BaLi2HfSe3S (Cm)

This crystal was derived from BaAg2HfSe4 (I222) by replacing 25% of the Se by S in an ordered pattern, then replacing Ag by Li.

Method
The geometry is from PBEsol (our DFT code, 420 eV cutoff) under symmetry constraints. Single-point runs followed with the hybrid HSE06 (VASP). Values from r2SCAN (our DFT code) follow a separate relaxation.

Computing times, on virtual CPUs of a shared AMD EPYC server
Method | k-points | One run
PBEsol (our DFT code) | 4×5×5 | 69 s on 1 CPU
r2SCAN (our DFT code) | 4×5×5 | 52 s on 1 CPU
DD-RSH-CAM (our DFT code) | 3×3×3 | 1.9 min on 1 CPU
HSE06 (VASP) | 3×3×3 | not given
One run is the wall time to compute the 8-atom cell from scratch, at fixed geometry with those k-points, plus any analysis of its bands, orbitals and charges, which differs between methods. One run of DD-RSH-CAM (our DFT code) leaves out the run for its permittivity. Semilocal runs correct the energies, forces and stresses of HSE06 (VASP) for a coarse k-mesh, and a single run's time leaves them out.

An atom moved by 1.2 Å as the cell relaxed, so its bonds may not be those that it was built with. The formation energy's elemental references include the S8 molecule. The HSE06 k-mesh is coarse, which can put its gap about 0.05 eV off.

Structure
The crystal is monoclinic (Cm). Its primitive cell in fractional coordinates:
a, b, c = 6.418, 6.44, 6.491 Å; α, β, γ = 114.7°, 114.57°, 99.11°
S 0.1232 0.0286 0.5
Se 0.5296 0.621 0.5
Se 0.8735 0.3756 0.9102
Se 0.4634 0.9654 0.0898
Li 0.2514 0.2486 0.9826
Li 0.7688 0.766 0.0174
Ba 0.0022 0.4937 0.5
Hf 0.4879 0.001 0.5

Stability
At 0 K, PBEsol finds no imaginary vibration at the zone centre.

Properties
Property | PBEsol | HSE06 | r2SCAN
Band gap (eV) | 2.26 | 3.21 | 2.85
Formation energy (eV/atom) | −1.480 | n/a | −1.726
Volume per atom (Å³) | 25.37 | n/a | 26.55
Mean static permittivity | 10.3 | n/a | 9.7
Bulk modulus (GPa) | 35 | n/a | 34
Harmonic-mean electron mass (m_e) | 0.756 | 0.731 | 0.835

In PBEsol the gap is indirect; the valence edge is mainly Se p. The machine-learned potential MACE-MPA-0 has no result, as it relaxes the crystal to another structure.